Monoclinic Ba8SiGe3O16 from first principles

This crystal was modelled from Ba2SiO4 (Pnma) by replacing 75% of the Si by Ge in an ordered pattern. The last HSE06 run on this cell left a force of 0.07 eV/Å, so it isn't at rest in the electronic state that this run found.

Method
The DFT code relaxed the cell in HSE06, with the DFT code's soft PAW datasets, plane waves to 420 eV, Gaussian smearing of 0.02 eV, and energies, forces and stresses corrected to twice the k-points along each axis by r2SCAN's change. A copy was also relaxed with r2SCAN.

Computing times, on virtual CPUs of a shared AMD EPYC server
Method | k-points | One run
HSE06 | 2×3×2 | 1.8 min on 2 CPUs
r2SCAN | 3×4×2 | 68 s on 2 CPUs
r2SCAN+rVV10 | 3×4×2 | 44 s on 2 CPUs
One run is the wall time to compute the 28-atom cell from scratch, at fixed geometry with those k-points, plus any analysis of its bands, orbitals and charges, which differs between methods. Semilocal runs correct the energies, forces and stresses of HSE06 for a coarse k-mesh, and a single run's time leaves them out.

The HSE06 k-mesh is coarse, which can put its gap about 0.05 eV off.

Properties
Property | Method and value
Band gap (eV) | HSE06 gives 5.90, r2SCAN gives 4.99
Formation energy (eV/atom) | HSE06 gives −2.682, r2SCAN gives −2.851
Volume per atom (Å³) | HSE06 gives 16.77, r2SCAN gives 16.70
Harmonic-mean electron mass (m_e) | r2SCAN gives 0.442

In HSE06 the gap is nearly direct.

Stability
At 0 K, HSE06 finds a vibration that is very soft or unstable, though r2SCAN finds no imaginary vibration at the zone centre.

Structure
data_Ba8SiGe3O16
_symmetry_space_group_name_H-M 'Pm'
_symmetry_Int_Tables_number 6
_cell_length_a 7.559
_cell_length_b 5.91
_cell_length_c 10.513
_cell_angle_alpha 90
_cell_angle_beta 90.11
_cell_angle_gamma 90
loop_
_atom_site_label
_atom_site_fract_x
_atom_site_fract_y
_atom_site_fract_z
O1 0.6883 0 0.9219
O2 0.3106 0.5 0.0773
O3 0.8041 0.5 0.4319
O4 0.1888 0 0.5792
O5 0.0115 0 0.0755
O6 0.9895 0.5 0.921
O7 0.5082 0.5 0.579
O8 0.5067 0 0.4198
O9 0.6958 0.2431 0.15
O10 0.3046 0.257 0.8482
O11 0.8019 0.2718 0.6472
O12 0.1899 0.245 0.3529
Ge1 0.7811 0 0.0773
Ge2 0.2199 0.5 0.9219
Si1 0.724 0.5 0.5782
Ge3 0.2763 0 0.4227
Ba1 0.5069 0 0.6961
Ba2 0.4971 0.5 0.3044
Ba3 0.9945 0.5 0.1991
Ba4 0.0029 0 0.8
Ba5 0.8402 0 0.429
Ba6 0.1614 0.5 0.5769
Ba7 0.6572 0.5 0.921
Ba8 0.3464 0 0.0712